Relaxed structures: Zr3Nb2N5

Films of Zr3Nb2N5 with (100) faces were cut to different thicknesses. Each has the bulk's composition, and bare surfaces. Indices refer to the conventional cell of the ordered crystal (C2/m). On the cubic axes of the simpler crystal in which Zr and Nb aren't told apart, (100) is of the type {211}. The in-plane lattice was held at the bulk's, and all atoms relaxed.

The (100) surface of Zr3Nb2N5 (C2/m), 4.6 Å film, relaxed in r2SCAN:
10
Lattice="7.77 0 0 0 3.1928 0 0 0 16.7289" pbc="T T F"
N 3.882 1.596 6.634
Nb 7.769 1.596 6.862
Zr 5.022 0 7.125
N 1.145 0 7.578
Zr 2.589 1.596 8.364
N 6.474 1.596 8.364
N 4.033 0 9.151
Zr 0.157 0 9.604
Nb 5.179 1.596 9.867
N 1.296 1.596 10.095

The (100) surface of Zr3Nb2N5 (C2/m), 4.6 Å film, relaxed in PBEsol:
10
Lattice="7.7349 0 0 0 3.1728 0 0 0 16.7289" pbc="T T F"
N 3.872 1.586 6.647
Nb 0.003 1.586 6.866
Zr 5.007 0 7.175
N 1.153 0 7.557
Zr 2.577 1.586 8.364
N 6.445 1.586 8.364
N 4.002 0 9.172
Zr 0.147 0 9.554
Nb 5.152 1.586 9.863
N 1.283 1.586 10.082

The (100) surface of Zr3Nb2N5 (C2/m), 9.2 Å film, relaxed in r2SCAN:
20
Lattice="7.77 0 0 0 3.1928 0 0 0 21.3194" pbc="T T F"
N 3.944 1.596 6.676
Nb 7.74 1.596 6.814
Zr 5.052 0 7.228
N 1.258 0 7.417
Zr 2.565 1.596 8.222
N 6.431 1.596 8.353
N 3.9 0 9.279
Zr 7.744 0 9.311
Nb 5.253 1.596 10.077
N 1.363 1.596 10.172
N 6.404 0 11.147
Nb 2.514 0 11.242
Zr 0.024 1.596 12.008
N 3.867 1.596 12.04
N 1.336 0 12.967
Zr 5.203 0 13.097
N 6.51 1.596 13.902
Zr 2.716 1.596 14.091
Nb 0.027 0 14.505
N 3.824 0 14.644

The (100) surface of Zr3Nb2N5 (C2/m), 9.2 Å film, relaxed in PBEsol:
20
Lattice="7.7349 0 0 0 3.1728 0 0 0 21.3194" pbc="T T F"
N 3.919 1.586 6.706
Nb 7.703 1.586 6.852
Zr 5.015 0 7.301
N 1.236 0 7.41
Zr 2.537 1.586 8.249
N 6.396 1.586 8.383
N 3.874 0 9.295
Zr 7.711 0 9.327
Nb 5.212 1.586 10.104
N 1.359 1.586 10.183
N 6.374 0 11.136
Nb 2.521 0 11.215
Zr 0.022 1.586 11.992
N 3.858 1.586 12.025
N 1.336 0 12.936
Zr 5.196 0 13.071
N 6.496 1.586 13.909
Zr 2.717 1.586 14.019
Nb 0.029 0 14.467
N 3.813 0 14.614

The (100) surface of Zr3Nb2N5 (C2/m), 13.8 Å film, relaxed in r2SCAN:
30
Lattice="7.77 0 0 0 3.1928 0 0 0 25.9099" pbc="T T F"
N 3.99 1.596 6.659
Nb 0.004 1.596 6.833
Zr 5.083 0 7.228
N 1.28 0 7.325
Zr 2.561 1.596 8.169
N 6.434 1.596 8.394
N 3.914 0 9.173
Zr 0.003 0 9.257
N 1.357 1.596 10.232
Nb 5.109 1.596 10.197
Nb 2.744 0 11.05
N 6.465 0 11.112
Zr 0.028 1.596 12.021
N 3.882 1.596 12.067
N 1.293 0 12.955
Zr 5.178 0 12.955
N 6.474 1.596 13.843
Zr 2.559 1.596 13.889
N 3.892 0 14.798
Nb 7.613 0 14.86
N 1.23 1.596 15.678
Nb 5.247 1.596 15.713
Zr 2.583 0 16.653
N 6.443 0 16.737
N 3.923 1.596 17.516
Zr 0.025 1.596 17.741
N 1.306 0 18.585
Zr 5.274 0 18.682
Nb 2.583 1.596 19.077
N 6.366 1.596 19.251

The (100) surface of Zr3Nb2N5 (C2/m), 13.8 Å film, relaxed in PBEsol:
30
Lattice="7.7349 0 0 0 3.1728 0 0 0 25.9099" pbc="T T F"
N 3.954 1.586 6.731
Nb 0.008 1.586 6.893
Zr 5.041 0 7.329
N 1.258 0 7.385
Zr 2.543 1.586 8.258
N 6.415 1.586 8.43
Zr 0.007 0 9.329
N 3.897 0 9.263
Nb 5.16 1.586 10.199
N 1.344 1.586 10.261
Nb 2.649 0 11.115
N 6.431 0 11.131
N 3.891 1.586 12.013
Zr 0 1.586 12.062
N 1.287 0 12.955
Zr 5.155 0 12.955
Zr 2.575 1.586 13.848
N 6.418 1.586 13.896
N 3.879 0 14.779
Nb 7.661 0 14.795
N 1.231 1.586 15.649
Nb 5.15 1.586 15.711
Zr 2.568 0 16.581
N 6.413 0 16.647
N 3.895 1.586 17.48
Zr 0.032 1.586 17.652
N 1.316 0 18.525
Zr 5.269 0 18.581
Nb 2.567 1.586 19.017
N 6.356 1.586 19.178

The (100) surface of Zr3Nb2N5 (C2/m), 18.4 Å film, relaxed in r2SCAN:
40
Lattice="7.77 0 0 0 3.1928 0 0 0 30.5004" pbc="T T F"
N 3.973 1.596 6.653
Nb 7.763 1.596 6.823
Zr 5.071 0 7.209
N 1.275 0 7.329
Zr 2.558 1.596 8.174
N 6.423 1.596 8.371
N 3.91 0 9.19
Zr 7.766 0 9.248
N 1.353 1.596 10.2
Nb 5.164 1.596 10.15
Nb 2.705 0 11.084
N 6.468 0 11.103
Zr 0.045 1.596 11.993
N 3.915 1.596 11.997
Zr 5.156 0 12.913
N 1.281 0 12.96
Zr 2.587 1.596 13.818
N 6.479 1.596 13.788
N 3.9 0 14.82
Nb 7.624 0 14.848
N 1.276 1.596 15.68
Nb 5.322 1.596 15.653
Zr 2.589 0 16.683
N 6.467 0 16.712
N 3.895 1.596 17.541
Zr 0.02 1.596 17.588
N 1.261 0 18.503
Zr 5.131 0 18.507
Nb 2.471 1.596 19.416
N 6.478 1.596 19.397
N 3.823 0 20.3
Nb 0.012 0 20.35
N 1.266 1.596 21.311
Zr 5.18 1.596 21.252
N 6.522 0 22.129
Zr 2.618 0 22.327
N 3.9 1.596 23.172
Zr 0.104 1.596 23.291
Nb 5.182 0 23.678
N 1.203 0 23.847

The (100) surface of Zr3Nb2N5 (C2/m), 18.4 Å film, relaxed in PBEsol:
40
Lattice="7.7349 0 0 0 3.1728 0 0 0 30.5004" pbc="T T F"
N 3.956 1.586 6.742
Nb 0.013 1.586 6.905
Zr 5.049 0 7.328
N 1.264 0 7.4
Zr 2.553 1.586 8.275
N 6.418 1.586 8.432
Zr 0.013 0 9.336
N 3.908 0 9.274
Nb 5.181 1.586 10.193
N 1.356 1.586 10.261
Nb 2.662 0 11.148
N 6.434 0 11.147
Zr 0.03 1.586 12.049
N 3.907 1.586 12.004
N 1.284 0 12.984
Zr 5.136 0 12.952
Zr 2.593 1.586 13.838
N 6.448 1.586 13.849
N 3.882 0 14.836
Nb 7.646 0 14.839
N 1.27 1.586 15.665
Nb 5.241 1.586 15.662
Zr 2.559 0 16.662
N 6.44 0 16.652
Zr 0.017 1.586 17.548
N 3.868 1.586 17.517
N 1.245 0 18.496
Zr 5.122 0 18.451
Nb 2.49 1.586 19.352
N 6.453 1.586 19.353
N 3.797 0 20.239
Nb 7.706 0 20.307
N 1.244 1.586 21.226
Zr 5.139 1.586 21.165
N 6.469 0 22.068
Zr 2.599 0 22.225
N 3.888 1.586 23.1
Zr 0.103 1.586 23.172
Nb 5.139 0 23.596
N 1.196 0 23.759
